Relaxed structures from a DFT study of Ru on Ta's site in Ta3N5 (Cmcm)

They can include metastable forms and reference structures, such as a clean host or a free molecule. Learned potentials proposed many of the starting structures, and made any amorphous part.

A periodic cell (N50RuTa29, charge -3), relaxed in r2SCAN:
80
Lattice="0 -10.2616 0 0 0 10.2984 -9.6807 -5.1308 0" pbc="T T T"
Ta -3.859 -11.631 0.612
Ta -5.807 -6.5 0.619
N -5.787 -12.243 0.735
Ta -7.76 -11.662 0.666
N -3.894 -7.117 0.723
Ta -1.907 -6.537 0.676
Ta -9.677 -6.44 0.653
N -9.678 -12.183 0.764
N -7.743 -7.097 0.76
N -1.933 -1.954 0.765
N -9.679 -14.88 1.234
N -7.73 -9.781 1.227
N -3.885 -9.782 1.22
N -5.799 -4.649 1.219
N -1.951 -4.648 1.224
N -7.669 -12.638 2.575
Ta -7.77 -8.236 2.569
Ta -3.89 -8.245 2.574
N -5.812 -7.526 2.569
N -2.027 -7.488 2.571
Ta -5.809 -3.11 2.571
Ta -1.938 -3.105 2.571
N -0.001 -2.485 2.562
N -3.863 -2.406 2.568
Ru -9.68 -13.392 2.654
N -9.673 -14.968 3.863
N -7.703 -9.776 3.915
N -3.893 -9.786 3.919
N -5.8 -4.653 3.92
N -1.981 -4.642 3.917
N -5.775 -12.252 4.411
N -7.744 -7.113 4.388
N -3.907 -7.124 4.42
N -1.933 -1.969 4.384
Ta -7.748 -11.653 4.47
Ta -3.859 -11.634 4.533
N 0.001 -6.962 4.464
Ta -5.818 -6.502 4.527
Ta -1.927 -6.523 4.46
Ta -9.679 -6.464 4.577
Ta 0 -8.881 5.605
Ta -7.748 -8.919 5.755
Ta -3.872 -8.887 5.76
Ta -5.807 -3.76 5.758
Ta -1.934 -3.792 5.759
N -7.742 -13.426 5.876
N -9.678 -8.329 5.924
N -5.814 -8.305 5.925
N -1.932 -8.297 5.875
N -3.861 -3.172 5.921
N -7.709 -10.753 6.37
N -3.857 -10.747 6.376
N -9.674 -5.594 6.409
N -5.819 -5.616 6.377
N -1.969 -5.622 6.369
N -5.807 -12.972 7.716
N -9.676 -12.94 7.717
Ta -7.754 -12.279 7.712
Ta -3.847 -12.286 7.724
N -7.744 -7.827 7.726
N -3.866 -7.848 7.717
Ta -5.806 -7.158 7.722
Ta -9.668 -7.134 7.719
Ta -1.897 -7.149 7.714
N -1.929 -2.693 7.723
N -7.745 -10.753 9.069
N -3.859 -10.743 9.063
N -5.814 -5.613 9.063
N -1.93 -5.621 9.064
N 0.001 -0.476 9.087
N -7.739 -13.416 9.543
N -5.816 -8.304 9.525
N -1.937 -8.281 9.544
N -3.861 -3.172 9.528
N 0 -3.175 9.539
Ta -7.764 -8.914 9.685
Ta -3.877 -8.88 9.677
Ta -0.001 -8.892 9.723
Ta -5.811 -3.755 9.676
Ta -1.924 -3.791 9.684

A periodic cell (N50RuTa29, charge -1, atomic moments summing to 1.8 μB), relaxed in r2SCAN:
80
Lattice="0 -10.2616 0 0 0 10.2984 -9.6807 -5.1308 0" pbc="T T T"
Ta -3.864 -11.636 0.616
Ta -9.678 -6.473 0.625
Ta -5.807 -6.504 0.619
N -5.798 -12.236 0.749
Ta -7.744 -11.647 0.651
N -3.883 -7.108 0.746
Ta -1.929 -6.52 0.657
N -9.68 -12.222 0.785
N -7.744 -7.103 0.758
N -1.933 -1.963 0.762
N -9.677 -14.898 1.228
N -7.738 -9.779 1.227
N -3.88 -9.783 1.221
N -5.804 -4.651 1.22
N -1.948 -4.646 1.225
N -7.709 -12.682 2.571
Ta -3.876 -8.255 2.572
Ru -0.002 -8.276 2.565
Ta -7.755 -8.238 2.572
N -5.811 -7.551 2.572
N -1.978 -7.542 2.571
Ta -5.821 -3.122 2.572
Ta -1.945 -3.107 2.572
N -3.87 -2.421 2.572
N -0.001 -2.438 2.572
N -9.679 -14.901 3.92
N -7.725 -9.779 3.92
N -3.877 -9.783 3.926
N -5.802 -4.651 3.926
N -1.948 -4.645 3.92
N -5.799 -12.237 4.394
N -7.745 -7.103 4.384
N -3.884 -7.109 4.397
N -0.001 -7.093 4.351
N -1.935 -1.966 4.382
Ta -7.748 -11.648 4.496
Ta -3.867 -11.635 4.531
Ta -5.81 -6.502 4.529
Ta -1.93 -6.517 4.491
Ta 0 -1.342 4.525
Ta 0.001 -8.885 5.738
Ta -7.749 -8.902 5.758
Ta -3.87 -8.889 5.765
Ta -5.809 -3.76 5.766
Ta -1.93 -3.775 5.761
N -7.741 -13.417 5.903
N -9.677 -8.29 5.912
N -5.809 -8.298 5.917
N -1.933 -8.283 5.904
N -3.865 -3.166 5.914
N -7.763 -10.749 6.364
N -3.865 -10.744 6.374
N -5.815 -5.613 6.374
N -1.924 -5.618 6.365
N -0.001 -0.473 6.37
N -9.677 -12.96 7.725
N -5.805 -12.954 7.722
Ta -7.738 -12.271 7.722
Ta -3.852 -12.279 7.723
N -7.744 -7.824 7.724
N -3.867 -7.825 7.723
Ta -5.802 -7.15 7.724
Ta -9.668 -7.143 7.724
Ta -1.918 -7.141 7.724
N -1.929 -2.692 7.721
N -7.749 -10.749 9.075
N -3.86 -10.743 9.068
N -9.68 -5.604 9.076
N -5.811 -5.613 9.069
N -1.922 -5.617 9.075
N -7.741 -13.418 9.542
N -9.679 -8.29 9.537
N -5.811 -8.3 9.531
N -1.936 -8.284 9.544
N -3.865 -3.167 9.533
Ta -7.753 -8.902 9.683
Ta -3.874 -8.888 9.678
Ta -0.001 -8.88 9.695
Ta -5.811 -3.758 9.677
Ta -1.932 -3.775 9.683

A periodic cell (N50RuTa29, charge +1, atomic moments summing to 1.8 μB), relaxed in r2SCAN:
80
Lattice="0 -10.2616 0 0 0 10.2984 -9.6807 -5.1308 0" pbc="T T T"
Ta -7.757 -11.637 0.63
Ta -3.879 -11.642 0.625
Ta -9.674 -6.505 0.613
Ta -5.796 -6.509 0.612
Ta -1.914 -6.499 0.616
N -5.827 -12.233 0.784
N -7.741 -7.076 0.772
N -3.853 -7.097 0.798
N -0.002 -7.115 0.771
N -1.939 -1.954 0.767
N -7.76 -9.772 1.218
N -3.887 -9.788 1.225
N -5.809 -4.659 1.223
N -1.925 -4.642 1.22
N -9.676 -14.877 1.257
N -7.83 -12.722 2.569
Ru -0.032 -8.363 2.551
Ta -7.767 -8.254 2.574
Ta -3.897 -8.26 2.572
N -5.807 -7.618 2.574
N -1.845 -7.604 2.571
Ta -5.839 -3.139 2.573
Ta -1.952 -3.116 2.576
N -3.894 -2.461 2.575
N -0.009 -2.43 2.572
N -9.677 -14.881 3.89
N -7.757 -9.774 3.929
N -3.871 -9.787 3.925
N -5.8 -4.658 3.926
N -1.915 -4.644 3.927
N -3.854 -7.097 4.346
N -5.831 -12.233 4.359
N -7.743 -7.079 4.375
N -0.004 -7.123 4.363
N -1.942 -1.959 4.379
Ta -7.766 -11.639 4.519
Ta -3.883 -11.641 4.523
Ta -9.677 -6.493 4.523
Ta -5.799 -6.508 4.536
Ta -1.915 -6.502 4.53
Ta -9.677 -13.992 5.783
Ta -7.741 -8.891 5.763
Ta -3.867 -8.903 5.759
Ta -5.805 -3.763 5.761
Ta -1.93 -3.751 5.758
N -7.738 -13.412 5.908
N -9.672 -8.268 5.902
N -5.796 -8.289 5.906
N -1.932 -8.282 5.909
N -3.87 -3.158 5.906
N -7.751 -10.74 6.369
N -3.881 -10.746 6.372
N -5.802 -5.613 6.371
N -1.931 -5.608 6.37
N -0.001 -0.466 6.352
N -9.673 -12.976 7.724
N -5.801 -12.955 7.724
Ta -7.713 -12.263 7.721
Ta -3.853 -12.274 7.723
N -7.738 -7.816 7.725
N -3.861 -7.823 7.725
Ta -9.664 -7.127 7.718
Ta -5.793 -7.144 7.723
Ta -1.943 -7.132 7.722
N -1.921 -2.687 7.722
N -7.754 -10.739 9.068
N -3.869 -10.746 9.075
N -5.793 -5.614 9.073
N -1.919 -5.606 9.071
N 0.001 -0.463 9.091
N -7.737 -13.412 9.544
N -5.8 -8.291 9.543
N -1.935 -8.286 9.545
N -3.869 -3.159 9.543
Ta -9.679 -13.98 9.632
N -9.673 -8.261 9.551
Ta -7.744 -8.893 9.678
Ta -3.872 -8.901 9.685
Ta -5.805 -3.763 9.683
Ta -1.933 -3.75 9.685

A periodic cell (N50RuTa29, charge +3, atomic moments summing to 1.9 μB), relaxed in r2SCAN:
80
Lattice="0 -10.2616 0 0 0 10.2984 -9.6807 -5.1308 0" pbc="T T T"
Ta -7.716 -11.654 0.644
Ta -3.873 -11.627 0.632
Ta -9.673 -6.741 0.553
Ta -5.796 -6.497 0.627
Ta -1.953 -6.523 0.648
N -5.801 -12.233 0.739
N -0.001 -7.225 0.651
N -3.879 -7.109 0.739
N -7.727 -7.094 0.793
N -1.95 -1.968 0.787
N -7.745 -9.791 1.211
N -3.877 -9.774 1.227
N -1.938 -4.66 1.211
N -5.814 -4.642 1.224
N -0.013 -10.011 1.95
N -7.724 -12.608 2.572
Ta -7.727 -8.28 2.573
Ta -3.891 -8.247 2.573
Ru -0.014 -8.08 2.569
N -5.791 -7.571 2.575
N -1.965 -7.464 2.573
Ta -5.811 -3.114 2.572
Ta -1.973 -3.149 2.571
N -0.002 -2.535 2.572
N -3.893 -2.444 2.572
N -0.006 -10.017 3.17
N -7.744 -9.793 3.938
N -3.867 -9.774 3.921
N -1.929 -4.661 3.938
N -5.811 -4.64 3.923
N -5.803 -12.232 4.406
N -7.727 -7.097 4.354
N -3.88 -7.107 4.406
N -1.952 -1.969 4.357
Ta -7.72 -11.658 4.506
Ta -3.872 -11.626 4.52
N -0.003 -7.237 4.491
Ta -5.801 -6.493 4.525
Ta -1.956 -6.525 4.503
Ta -9.676 -6.74 4.588
Ta -7.715 -8.917 5.769
Ta -3.9 -8.892 5.756
Ta -5.781 -3.762 5.759
Ta -1.968 -3.783 5.768
N -7.709 -13.426 5.946
N -5.83 -8.292 5.925
N -1.966 -8.294 5.946
N -9.677 -8.24 5.877
N -3.846 -3.163 5.922
Ta -0.002 -8.699 5.98
N -9.679 -5.526 6.19
N -7.723 -10.739 6.375
N -3.864 -10.738 6.364
N -5.811 -5.608 6.368
N -1.968 -5.608 6.375
N -9.679 -12.884 7.726
N -5.739 -12.914 7.724
Ta -7.576 -12.222 7.725
Ta -3.801 -12.228 7.725
N -7.813 -7.766 7.723
N -3.931 -7.792 7.725
Ta -5.852 -7.104 7.725
Ta -2.086 -7.089 7.725
Ta -9.666 -6.965 7.722
N -1.857 -2.634 7.724
N -7.709 -10.738 9.068
N -3.853 -10.739 9.081
N -5.808 -5.607 9.081
N -1.968 -5.608 9.07
N -9.676 -5.528 9.242
N -7.711 -13.426 9.506
Ta -0.004 -8.7 9.466
N -5.832 -8.293 9.524
N -1.967 -8.297 9.506
N -3.847 -3.164 9.526
N -9.677 -8.241 9.565
Ta -7.716 -8.917 9.674
Ta -3.903 -8.892 9.689
Ta -5.784 -3.76 9.686
Ta -1.973 -3.782 9.674

A periodic cell (N50RuTa29, charge -2, atomic moments summing to 0.9 μB), relaxed in r2SCAN:
80
Lattice="0 -10.2616 0 0 0 10.2984 -9.6807 -5.1308 0" pbc="T T T"
Ta -3.865 -11.633 0.618
Ta -9.677 -6.458 0.638
Ta -5.805 -6.503 0.621
N -9.678 -12.188 0.744
N -5.795 -12.242 0.745
Ta -7.76 -11.656 0.653
N -3.885 -7.112 0.74
Ta -1.908 -6.53 0.66
N -7.743 -7.097 0.758
N -1.935 -1.958 0.764
N -9.672 -14.898 1.222
N -7.731 -9.78 1.224
N -3.883 -9.782 1.223
N -5.8 -4.65 1.222
N -1.953 -4.648 1.223
N -7.705 -12.661 2.576
Ru -0.004 -8.289 2.588
Ta -7.762 -8.242 2.568
Ta -3.878 -8.246 2.574
N -5.808 -7.543 2.571
N -1.982 -7.526 2.576
Ta -5.82 -3.111 2.572
Ta -1.941 -3.111 2.57
N -0.001 -2.478 2.563
N -3.871 -2.413 2.571
N -7.711 -9.775 3.919
N -3.879 -9.783 3.922
N -0.001 -9.801 3.908
N -5.804 -4.651 3.923
N -1.968 -4.644 3.92
N -5.79 -12.245 4.4
N -7.746 -7.102 4.383
N -3.893 -7.115 4.405
N 0 -7.022 4.428
N -1.933 -1.966 4.381
Ta -7.755 -11.65 4.487
Ta -3.865 -11.634 4.53
Ta -9.68 -6.472 4.549
Ta -5.812 -6.502 4.527
Ta -1.92 -6.52 4.483
Ta 0.001 -8.88 5.682
Ta -7.747 -8.91 5.757
Ta -3.872 -8.886 5.763
Ta -5.807 -3.757 5.764
Ta -1.933 -3.782 5.759
N -7.742 -13.422 5.893
N -9.678 -8.31 5.916
N -5.811 -8.299 5.92
N -1.933 -8.29 5.894
N -3.864 -3.167 5.917
N -7.733 -10.748 6.37
N -3.864 -10.744 6.374
N -5.813 -5.613 6.374
N -1.948 -5.618 6.37
N 0 -0.469 6.388
N -5.805 -12.964 7.719
N -9.676 -12.944 7.724
Ta -7.746 -12.273 7.721
Ta -3.851 -12.28 7.724
N -7.743 -7.82 7.724
N -3.867 -7.837 7.721
Ta -5.803 -7.152 7.724
Ta -9.67 -7.142 7.723
Ta -1.907 -7.143 7.722
N -1.931 -2.69 7.721
N -7.743 -10.748 9.071
N -3.864 -10.743 9.068
N -5.808 -5.613 9.068
N -1.93 -5.618 9.071
N -0.003 -0.477 9.073
N -7.739 -13.421 9.541
N -5.812 -8.3 9.529
N -1.936 -8.286 9.544
N -3.865 -3.167 9.531
N 0.001 -3.173 9.536
Ta -7.758 -8.906 9.685
Ta -3.876 -8.884 9.678
Ta -0.001 -8.889 9.704
Ta -5.809 -3.757 9.678
Ta -1.929 -3.781 9.686

A periodic cell (N50RuTa29, atomic moments summing to 2.7 μB), relaxed in r2SCAN:
80
Lattice="0 -10.2616 0 0 0 10.2984 -9.6807 -5.1308 0" pbc="T T T"
Ta -7.737 -11.643 0.643
Ta -3.865 -11.639 0.617
Ta -9.675 -6.477 0.627
Ta -5.804 -6.506 0.617
Ta -1.932 -6.512 0.642
N -5.804 -12.235 0.764
N -7.746 -7.094 0.76
N -3.874 -7.106 0.765
N 0.001 -7.095 0.814
N -1.931 -1.962 0.76
N -7.742 -9.777 1.224
N -3.888 -9.787 1.219
N -0.002 -9.747 1.236
N -5.8 -4.655 1.219
N -1.94 -4.646 1.224
N -7.733 -12.727 2.572
Ta -3.894 -8.272 2.571
Ru -0.014 -8.274 2.571
Ta -7.757 -8.243 2.57
N -5.815 -7.566 2.572
N -1.949 -7.595 2.571
Ta -5.812 -3.139 2.571
Ta -1.945 -3.111 2.571
N -3.868 -2.433 2.572
N -0.001 -2.425 2.572
N -9.678 -14.878 3.911
N -7.732 -9.777 3.922
N -3.882 -9.787 3.928
N -5.793 -4.655 3.928
N -1.938 -4.645 3.922
N -0.001 -7.095 4.33
N -5.807 -12.237 4.379
N -7.747 -7.095 4.383
N -3.875 -7.106 4.377
N -1.933 -1.964 4.382
Ta -7.741 -11.641 4.506
Ta -3.869 -11.638 4.53
Ta -9.678 -6.479 4.517
Ta -5.807 -6.505 4.53
Ta -1.935 -6.51 4.507
Ta -7.749 -8.898 5.758
Ta -3.872 -8.894 5.765
Ta 0 -8.876 5.765
Ta -5.807 -3.762 5.766
Ta -1.929 -3.766 5.758
N -7.743 -13.411 5.901
N -9.677 -8.277 5.905
N -5.806 -8.296 5.912
N -1.932 -8.279 5.9
N -3.867 -3.165 5.911
N -7.766 -10.748 6.365
N -3.866 -10.745 6.373
N -5.816 -5.614 6.373
N -1.918 -5.617 6.364
N -0.002 -0.467 6.36
N -9.677 -12.964 7.724
N -5.807 -12.955 7.723
Ta -7.732 -12.268 7.724
Ta -3.853 -12.278 7.723
N -7.745 -7.824 7.722
N -3.865 -7.826 7.723
Ta -9.668 -7.138 7.721
Ta -5.801 -7.148 7.723
Ta -1.926 -7.137 7.724
N -1.927 -2.693 7.722
N -7.76 -10.748 9.079
N -3.859 -10.744 9.069
N -9.676 -5.598 9.08
N -5.809 -5.614 9.07
N -1.915 -5.616 9.079
N -7.744 -13.413 9.547
N -9.678 -8.277 9.54
N -5.808 -8.297 9.534
N -1.933 -8.281 9.548
N -3.868 -3.166 9.536
Ta -7.752 -8.896 9.681
Ta -3.874 -8.892 9.677
Ta -0.001 -8.875 9.675
Ta -5.81 -3.76 9.675
Ta -1.932 -3.764 9.682

A periodic cell (N50RuTa29, charge +2, atomic moments summing to 0.9 μB), relaxed in r2SCAN:
80
Lattice="0 -10.2616 0 0 0 10.2984 -9.6807 -5.1308 0" pbc="T T T"
Ta -7.768 -11.639 0.635
Ta -3.889 -11.646 0.625
Ta -9.666 -6.519 0.603
Ta -5.79 -6.504 0.604
Ta -1.907 -6.481 0.581
N -5.835 -12.232 0.789
N -7.737 -7.067 0.771
N -3.841 -7.098 0.815
N -0.011 -7.114 0.757
N -1.94 -1.957 0.762
N -7.774 -9.771 1.212
N -3.903 -9.793 1.221
N -5.81 -4.66 1.221
N -1.916 -4.641 1.216
N -0.008 -9.73 1.258
N -7.857 -12.743 2.568
Ru -0.082 -8.392 2.566
Ta -7.781 -8.264 2.567
Ta -3.942 -8.27 2.566
N -1.812 -7.657 2.574
N -5.822 -7.633 2.573
Ta -5.848 -3.142 2.57
Ta -1.958 -3.118 2.571
N -3.895 -2.47 2.571
N -0.011 -2.417 2.569
N -9.659 -14.857 3.878
N -7.779 -9.768 3.933
N -3.877 -9.791 3.924
N -5.798 -4.658 3.924
N -1.906 -4.641 3.929
N -5.837 -12.231 4.347
N -3.842 -7.096 4.323
N -7.741 -7.066 4.37
N -0.013 -7.117 4.391
N -1.941 -1.962 4.378
Ta -7.774 -11.641 4.508
Ta -3.89 -11.646 4.516
Ta -9.666 -6.51 4.526
Ta -5.791 -6.507 4.536
Ta -1.912 -6.486 4.564
Ta -9.674 -13.963 5.822
Ta -7.74 -8.894 5.764
Ta -3.876 -8.91 5.753
Ta -5.802 -3.762 5.753
Ta -1.933 -3.728 5.75
N -7.735 -13.402 5.901
N -5.798 -8.285 5.9
N -1.938 -8.281 5.909
N -9.67 -8.247 5.889
N -3.872 -3.153 5.903
N -0.013 -0.455 6.338
N -7.729 -10.738 6.369
N -3.883 -10.746 6.367
N -5.794 -5.611 6.367
N -1.945 -5.599 6.376
N -9.674 -12.967 7.721
N -5.8 -12.952 7.723
Ta -7.699 -12.254 7.722
Ta -3.858 -12.269 7.721
N -7.743 -7.81 7.72
N -3.868 -7.826 7.721
Ta -9.663 -7.111 7.718
Ta -5.796 -7.139 7.72
Ta -1.964 -7.136 7.72
N -1.917 -2.687 7.72
N -7.752 -10.738 9.07
N -3.872 -10.748 9.074
N -9.675 -5.585 9.092
N -5.788 -5.612 9.072
N -1.931 -5.601 9.065
N -7.738 -13.409 9.544
N -5.801 -8.287 9.541
N -1.939 -8.284 9.536
N -3.871 -3.156 9.542
Ta -9.677 -13.966 9.616
N -9.671 -8.246 9.552
Ta -7.741 -8.892 9.669
Ta -3.876 -8.907 9.686
Ta -5.805 -3.761 9.683
Ta -1.937 -3.727 9.684

A periodic cell (N50RuTa29, charge +5), relaxed in r2SCAN:
80
Lattice="0 -10.2616 0 0 0 10.2984 -9.6807 -5.1308 0" pbc="T T T"
Ta -9.676 -6.756 0.546
Ta -7.729 -11.642 0.597
Ta -3.874 -11.623 0.625
Ta -5.799 -6.493 0.617
Ta -1.946 -6.513 0.591
N -0.003 -7.339 0.675
N -5.84 -12.215 0.798
N -7.719 -7.07 0.808
N -3.841 -7.09 0.803
N -1.962 -1.952 0.8
N -7.774 -9.787 1.197
N -3.863 -9.774 1.226
N -1.898 -4.662 1.198
N -5.829 -4.641 1.224
N -0.008 -9.969 1.958
N -7.912 -12.5 2.572
Ta -7.748 -8.304 2.57
Ta -3.935 -8.246 2.571
Ru -0.009 -8.13 2.574
N -5.79 -7.655 2.573
N -1.777 -7.368 2.573
Ta -1.953 -3.178 2.571
Ta -5.764 -3.115 2.572
N -3.9 -2.525 2.572
N -0.005 -2.516 2.572
N -0.001 -9.97 3.197
N -3.846 -9.774 3.92
N -5.831 -4.64 3.923
N -7.764 -9.787 3.95
N -1.89 -4.66 3.95
N -5.841 -12.214 4.344
N -7.719 -7.071 4.339
N -3.842 -7.09 4.339
N -1.963 -1.955 4.345
Ta -3.875 -11.624 4.523
N -0.005 -7.337 4.472
Ta -5.802 -6.492 4.53
Ta -7.733 -11.642 4.551
Ta -9.676 -6.76 4.599
Ta -1.949 -6.512 4.558
Ta -7.702 -8.906 5.777
Ta -3.886 -8.903 5.753
Ta -5.792 -3.769 5.758
Ta -1.978 -3.77 5.774
N -5.814 -8.275 5.906
N -9.675 -8.241 5.875
N -3.861 -3.149 5.904
N -7.712 -13.422 5.952
Ta 0.001 -8.738 6.007
N -1.964 -8.291 5.953
N 0 -0.418 6.207
N -7.747 -10.726 6.389
N -3.889 -10.739 6.361
N -5.788 -5.607 6.363
N -1.96 -5.595 6.39
N -9.679 -12.889 7.722
N -5.743 -12.916 7.723
Ta -7.58 -12.225 7.724
Ta -3.819 -12.232 7.723
N -7.8 -7.772 7.723
N -3.927 -7.794 7.725
Ta -5.834 -7.102 7.723
Ta -2.083 -7.092 7.724
Ta -9.666 -6.984 7.722
N -1.867 -2.645 7.723
N -7.737 -10.724 9.056
N -3.874 -10.739 9.083
N -5.79 -5.607 9.082
N -1.948 -5.594 9.055
N -9.678 -5.547 9.237
Ta -0.002 -8.736 9.435
N -7.713 -13.421 9.495
N -5.815 -8.276 9.542
N -1.964 -8.294 9.496
N -3.862 -3.15 9.542
N -9.676 -8.24 9.571
Ta -7.703 -8.904 9.665
Ta -3.889 -8.901 9.687
Ta -5.794 -3.768 9.686
Ta -1.98 -3.768 9.668

A periodic cell (N50RuTa29, charge +4, atomic moments summing to 0.9 μB), relaxed in r2SCAN:
80
Lattice="0 -10.2616 0 0 0 10.2984 -9.6807 -5.1308 0" pbc="T T T"
Ta -7.701 -11.653 0.629
Ta -3.87 -11.622 0.632
Ta -9.674 -6.745 0.555
Ta -5.801 -6.493 0.624
Ta -1.97 -6.519 0.628
N -5.808 -12.222 0.745
N -0.003 -7.293 0.711
N -3.873 -7.096 0.748
N -7.725 -7.091 0.794
N -1.953 -1.966 0.787
N -7.749 -9.793 1.209
N -3.872 -9.769 1.225
N -1.934 -4.662 1.211
N -5.82 -4.638 1.222
N -9.678 -15.076 1.954
N -7.746 -12.618 2.572
Ta -7.723 -8.281 2.571
Ta -3.893 -8.249 2.572
Ru -0.015 -8.076 2.573
N -5.79 -7.583 2.573
N -1.939 -7.473 2.574
Ta -1.978 -3.151 2.571
Ta -5.811 -3.12 2.572
N -0.003 -2.499 2.572
N -3.895 -2.449 2.572
N -9.669 -15.079 3.189
N -7.74 -9.793 3.938
N -3.861 -9.769 3.923
N -1.926 -4.662 3.939
N -5.818 -4.636 3.925
N -5.808 -12.223 4.398
N -0.005 -7.291 4.436
N -7.726 -7.093 4.353
N -3.876 -7.097 4.395
N -1.954 -1.966 4.356
Ta -7.705 -11.653 4.52
Ta -3.87 -11.622 4.517
Ta -5.805 -6.49 4.526
Ta -1.974 -6.52 4.522
Ta -9.677 -6.745 4.588
Ta -7.712 -8.914 5.768
Ta -3.895 -8.898 5.758
Ta -5.785 -3.765 5.762
Ta -1.972 -3.778 5.768
N -7.716 -13.425 5.94
N -5.826 -8.29 5.922
N -1.96 -8.291 5.941
N -9.676 -8.235 5.872
N -3.851 -3.161 5.919
Ta 0 -8.725 5.985
N 0 -0.404 6.201
N -7.754 -10.74 6.375
N -3.866 -10.738 6.364
N -5.81 -5.608 6.367
N -1.949 -5.607 6.377
N -9.679 -12.91 7.723
N -5.747 -12.907 7.723
Ta -7.588 -12.224 7.725
Ta -3.808 -12.231 7.724
N -7.811 -7.775 7.723
N -3.924 -7.785 7.725
Ta -5.847 -7.107 7.724
Ta -2.077 -7.092 7.723
Ta -9.666 -6.981 7.722
N -1.859 -2.645 7.725
N -7.743 -10.739 9.068
N -3.854 -10.739 9.08
N -5.808 -5.607 9.079
N -1.935 -5.609 9.069
N -9.678 -5.534 9.241
N -7.718 -13.424 9.508
Ta -0.004 -8.725 9.458
N -5.827 -8.291 9.527
N -1.961 -8.294 9.508
N -3.852 -3.163 9.528
N -9.676 -8.236 9.572
Ta -7.713 -8.913 9.674
Ta -3.898 -8.897 9.684
Ta -5.788 -3.764 9.681
Ta -1.975 -3.778 9.673

A periodic cell (N50RuTa29, charge +4, atomic moments summing to 2.7 μB), relaxed in r2SCAN:
80
Lattice="0 -10.2616 0 0 0 10.2984 -9.6807 -5.1308 0" pbc="T T T"
Ta -9.673 -6.774 0.543
Ta -7.709 -11.646 0.619
Ta -3.875 -11.63 0.634
N -0.004 -7.228 0.642
Ta -5.795 -6.49 0.625
Ta -1.966 -6.511 0.622
N -5.809 -12.234 0.747
N -3.873 -7.107 0.748
N -7.722 -7.087 0.798
N -1.953 -1.962 0.792
N -7.743 -9.793 1.207
N -3.879 -9.775 1.223
N -1.94 -4.66 1.209
N -5.811 -4.64 1.228
N -0.009 -9.984 1.978
N -7.742 -12.641 2.573
Ta -7.726 -8.282 2.571
Ta -3.902 -8.253 2.57
Ru -0.01 -7.933 2.571
N -5.792 -7.579 2.571
N -1.944 -7.489 2.571
Ta -1.975 -3.152 2.573
Ta -5.802 -3.121 2.576
N -0.004 -2.531 2.572
N -3.894 -2.45 2.574
N -0.003 -9.992 3.159
N -7.737 -9.793 3.942
N -3.865 -9.773 3.918
N -1.936 -4.662 3.944
N -5.808 -4.643 3.927
N -7.726 -7.088 4.348
N -5.809 -12.23 4.397
N -3.875 -7.111 4.394
N -1.956 -1.961 4.354
Ta -7.711 -11.647 4.529
Ta -3.876 -11.623 4.518
N -0.004 -7.228 4.503
Ta -5.8 -6.496 4.523
Ta -1.968 -6.516 4.526
Ta -9.678 -6.773 4.6
Ta -7.702 -8.914 5.774
Ta -3.896 -8.901 5.754
Ta -5.783 -3.764 5.76
Ta -1.98 -3.778 5.774
N -7.713 -13.428 5.946
N -9.676 -8.251 5.878
N -5.824 -8.29 5.92
N -1.964 -8.298 5.946
N -3.852 -3.158 5.919
Ta -0.002 -8.713 5.986
N -9.679 -5.539 6.192
N -7.714 -10.74 6.378
N -3.87 -10.741 6.365
N -5.806 -5.607 6.363
N -1.979 -5.607 6.376
N -9.679 -12.891 7.723
N -5.738 -12.916 7.727
Ta -7.574 -12.233 7.724
Ta -3.806 -12.224 7.726
N -7.811 -7.769 7.723
N -3.931 -7.794 7.721
Ta -5.847 -7.101 7.721
Ta -2.088 -7.1 7.721
Ta -9.666 -6.964 7.722
N -1.858 -2.639 7.726
N -7.706 -10.738 9.066
N -3.857 -10.739 9.085
N -5.803 -5.612 9.076
N -1.974 -5.61 9.064
N -9.677 -5.537 9.25
N -7.711 -13.428 9.502
Ta -0.002 -8.712 9.456
N -5.827 -8.287 9.527
N -1.962 -8.296 9.502
N -3.853 -3.163 9.531
N -9.678 -8.253 9.567
Ta -7.705 -8.913 9.671
Ta -3.899 -8.894 9.686
Ta -5.784 -3.773 9.686
Ta -1.985 -3.784 9.669
